Relaxed structures: Hf3Sn2S7Se3

In Hf3Sn2S7Se3, one Se atom in 9 (site 1 of 3) was replaced by Te or Bi. All runs used one cell of 45 atoms, in which the atoms and the lattice relaxed.

Hf3Sn2S7Se3 (P3m1), relaxed in r2SCAN+D3(BJ):
{"group": "P3m1", "cell": {"a": 3.688, "c": 30.086}, "sites": [["Hf", "1a", 0, 0, 0.2008], ["Hf", "1a", 0, 0, 0.3947], ["Hf", "1a", 0, 0, 0.802], ["S", "1b", "1/3", "2/3", 0.0541], ["S", "1b", "1/3", "2/3", 0.2477], ["S", "1b", "1/3", "2/3", 0.4417], ["S", "1b", "1/3", "2/3", 0.849], ["S", "1c", "2/3", "1/3", 0.154], ["S", "1c", "2/3", "1/3", 0.3479], ["S", "1c", "2/3", "1/3", 0.7552], ["Se", "1b", "1/3", "2/3", 0.6521], ["Se", "1c", "2/3", "1/3", 0.5447], ["Se", "1c", "2/3", "1/3", 0.9521], ["Sn", "1a", 0, 0, 0.0056], ["Sn", "1a", 0, 0, 0.5984]]}

Hf3Sn2S7Se3 (P3m1), relaxed in rVV10:
{"group": "P3m1", "cell": {"a": 3.744, "c": 29.916}, "sites": [["Hf", "1a", 0, 0, 0.2009], ["Hf", "1a", 0, 0, 0.3942], ["Hf", "1a", 0, 0, 0.8022], ["S", "1b", "1/3", "2/3", 0.1534], ["S", "1b", "1/3", "2/3", 0.3468], ["S", "1b", "1/3", "2/3", 0.7547], ["S", "1c", "2/3", "1/3", 0.0562], ["S", "1c", "2/3", "1/3", 0.2484], ["S", "1c", "2/3", "1/3", 0.4418], ["S", "1c", "2/3", "1/3", 0.8498], ["Se", "1b", "1/3", "2/3", 0.5426], ["Se", "1b", "1/3", "2/3", 0.9508], ["Se", "1c", "2/3", "1/3", 0.6538], ["Sn", "1a", 0, 0, 0.0062], ["Sn", "1a", 0, 0, 0.5982]]}

Hf3Sn2S7Se3 (P3m1), relaxed in HSE06+D3(BJ):
{"group": "P3m1", "cell": {"a": 3.652, "c": 29.033}, "sites": [["Hf", "1a", 0, 0, 0.2006], ["Hf", "1a", 0, 0, 0.3951], ["Hf", "1a", 0, 0, 0.8019], ["S", "1b", "1/3", "2/3", 0.0553], ["S", "1b", "1/3", "2/3", 0.2495], ["S", "1b", "1/3", "2/3", 0.4441], ["S", "1b", "1/3", "2/3", 0.8509], ["S", "1c", "2/3", "1/3", 0.1518], ["S", "1c", "2/3", "1/3", 0.3463], ["S", "1c", "2/3", "1/3", 0.7531], ["Se", "1b", "1/3", "2/3", 0.6538], ["Se", "1c", "2/3", "1/3", 0.5432], ["Se", "1c", "2/3", "1/3", 0.9504], ["Sn", "1a", 0, 0, 0.0055], ["Sn", "1a", 0, 0, 0.5985]]}

Te substituting for Se (site 1 of 3) in Hf3Sn2S7Se3 (P3m1), 1 in 9, relaxed in r2SCAN+D3(BJ):
{"group": "P31m", "cell": {"a": 6.405, "c": 30.237}, "sites": [["Hf", "3c", 0, 0.3333, 0.7994], ["Hf", "3c", 0, "1/3", 0.395], ["Hf", "3c", 0, 0.3333, 0.2024], ["S", "1a", 0, 0, 0.156], ["S", "1a", 0, 0, 0.3486], ["S", "1a", 0, 0, 0.753], ["S", "2b", "1/3", "2/3", 0.1559], ["S", "2b", "1/3", "2/3", 0.3486], ["S", "2b", "1/3", "2/3", 0.753], ["S", "3c", 0, 0.6663, 0.846], ["S", "3c", 0, 0.6667, 0.2489], ["S", "3c", 0, "2/3", 0.4415], ["S", "3c", 0, 0.6679, 0.0568], ["Se", "1a", 0, 0, 0.5438], ["Se", "2b", "1/3", "2/3", 0.5438], ["Se", "2b", "1/3", "2/3", 0.9553], ["Se", "3c", 0, 0.6667, 0.6505], ["Sn", "3c", 0, 0.3333, 0.5971], ["Sn", "3c", 0, 0.3373, 0.0086], ["Te", "1a", 0, 0, 0.9472]]}

Te substituting for Se (site 1 of 3) in Hf3Sn2S7Se3 (P3m1), 1 in 9, relaxed in rVV10:
{"group": "P31m", "cell": {"a": 6.5, "c": 30.081}, "sites": [["Hf", "3c", 0, 0.3333, 0.7996], ["Hf", "3c", 0, "1/3", 0.3944], ["Hf", "3c", 0, 0.3334, 0.2024], ["S", "1a", 0, 0, 0.1554], ["S", "1a", 0, 0, 0.3474], ["S", "1a", 0, 0, 0.7525], ["S", "2b", "1/3", "2/3", 0.1554], ["S", "2b", "1/3", "2/3", 0.3474], ["S", "2b", "1/3", "2/3", 0.7526], ["S", "3c", 0, 0.6664, 0.8468], ["S", "3c", 0, "2/3", 0.4416], ["S", "3c", 0, 0.6667, 0.2495], ["S", "3c", 0, 0.6677, 0.0589], ["Se", "1a", 0, 0, 0.5418], ["Se", "2b", "1/3", "2/3", 0.5418], ["Se", "2b", "1/3", "2/3", 0.9539], ["Se", "3c", 0, 0.6667, 0.6522], ["Sn", "3c", 0, "1/3", 0.5969], ["Sn", "3c", 0, 0.3376, 0.0092], ["Te", "1a", 0, 0, 0.9459]]}

Te substituting for Se (site 1 of 3) in Hf3Sn2S7Se3 (P3m1), 1 in 9, relaxed in HSE06+D3(BJ):
{"group": "P31m", "cell": {"a": 6.34, "c": 29.174}, "sites": [["Hf", "3c", 0, 0.3333, 0.7996], ["Hf", "3c", 0, "1/3", 0.3953], ["Hf", "3c", 0, 0.3334, 0.202], ["S", "1a", 0, 0, 0.1535], ["S", "1a", 0, 0, 0.3469], ["S", "1a", 0, 0, 0.7512], ["S", "2b", "1/3", "2/3", 0.1535], ["S", "2b", "1/3", "2/3", 0.3469], ["S", "2b", "1/3", "2/3", 0.7512], ["S", "3c", 0, 0.6661, 0.8483], ["S", "3c", 0, "2/3", 0.4439], ["S", "3c", 0, 0.6667, 0.2505], ["S", "3c", 0, 0.6678, 0.0576], ["Se", "1a", 0, 0, 0.5426], ["Se", "2b", "1/3", "2/3", 0.5426], ["Se", "2b", "1/3", "2/3", 0.953], ["Se", "3c", 0, "2/3", 0.6524], ["Sn", "3c", 0, 0.3333, 0.5975], ["Sn", "3c", 0, 0.3376, 0.0081], ["Te", "1a", 0, 0, 0.9453]]}

Bi substituting for Se (site 1 of 3) in Hf3Sn2S7Se3 (P3m1), 1 in 9, relaxed in r2SCAN+D3(BJ):
45
Lattice="5.5392 3.2049 0.0394 -0.0103 -6.3926 -0.0042 -0.1986 -0.0139 -30.6927" pbc="T T T"
Se 1.771 -1.107 -28.987
Se 3.412 1.673 -29.039
Bi 0.86 -3.628 -28.784
S -0.028 -2.126 -25.812
S 3.656 -2.124 -25.804
S 1.809 1.083 -25.795
Hf 1.81 -3.189 -24.358
Hf -0.041 0.01 -24.391
Hf 3.653 0.003 -24.379
S -0.062 -4.259 -22.987
S 1.797 -1.054 -22.977
S 3.651 2.132 -22.961
Se -0.053 -2.117 -19.901
Se 3.636 -2.112 -19.876
Se 1.797 1.082 -19.886
Sn 1.781 -3.18 -18.272
Sn -0.059 0.013 -18.283
Sn 3.63 0.019 -18.258
Se -0.076 -4.25 -16.671
Se 1.774 -1.05 -16.656
Se 3.624 2.148 -16.642
S 1.73 -5.326 -13.559
S 3.579 -2.127 -13.544
S 5.429 1.073 -13.53
Hf 1.725 -3.196 -12.148
Hf 5.414 -3.19 -12.123
Hf 3.574 0.003 -12.133
S 3.559 -4.26 -10.727
S 1.72 -1.067 -10.738
S 5.409 -1.061 -10.713
S 1.672 -5.351 -7.72
S 3.528 -2.147 -7.706
S 5.371 1.049 -7.692
Hf 1.669 -3.219 -6.319
Hf 5.356 -3.216 -6.282
Hf 3.516 -0.02 -6.293
S 3.501 -4.281 -4.892
S 1.662 -1.095 -4.904
S 5.356 -1.081 -4.866
S 3.479 -2.209 -1.905
S 1.677 0.867 -1.936
S 5.245 1.259 -1.754
Sn 1.552 -3.298 -0.936
Sn 3.446 -0.096 -0.422
Sn 5.271 -3.108 0.035

Bi substituting for Se (site 1 of 3) in Hf3Sn2S7Se3 (P3m1), 1 in 9, relaxed in rVV10:
45
Lattice="5.6143 3.2554 0.0733 -0.0211 -6.4743 -0.0548 -0.2485 -0.2573 -30.6453" pbc="T T T"
Se 1.934 -1.581 -28.913
Se 3.583 1.108 -28.95
Bi 0.312 -3.74 -28.564
S 1.751 -5.357 -25.81
S -0.097 -2.149 -25.781
S 3.639 -2.124 -25.77
Hf -0.123 -6.447 -24.39
Hf 1.773 -3.225 -24.311
Hf 3.629 0.01 -24.295
S -0.128 -4.321 -22.941
S 3.623 -4.314 -22.917
S 1.749 -1.071 -22.905
Se 1.737 -5.42 -19.939
Se -0.12 -2.189 -19.927
Se 3.615 -2.177 -19.897
Sn -0.144 -6.52 -18.295
Sn 1.735 -3.277 -18.251
Sn 3.613 -0.033 -18.21
Se -0.146 -4.377 -16.612
Se 3.591 -4.365 -16.581
Se 1.733 -1.133 -16.569
S 1.746 -5.496 -13.584
S -0.112 -2.265 -13.572
S 3.624 -2.253 -13.542
Hf 1.744 -3.351 -12.141
Hf 3.622 -0.107 -12.099
Hf 5.501 3.136 -12.056
S 1.742 -1.205 -10.7
S 5.478 -1.192 -10.669
S 3.621 2.039 -10.657
S 3.606 -2.313 -7.75
S 1.743 0.917 -7.737
S 5.481 0.928 -7.706
Hf 1.723 -3.411 -6.356
Hf 3.598 -0.167 -6.309
Hf 5.477 3.074 -6.264
S 1.721 -1.268 -4.91
S 5.455 -1.252 -4.868
S 3.597 1.979 -4.87
S 1.624 0.779 -2.056
S 3.54 -2.491 -1.956
S 5.385 1.116 -1.859
Sn 1.557 -3.521 -0.842
Sn 3.471 -0.237 -0.656
Sn 5.378 -3.338 -0.003
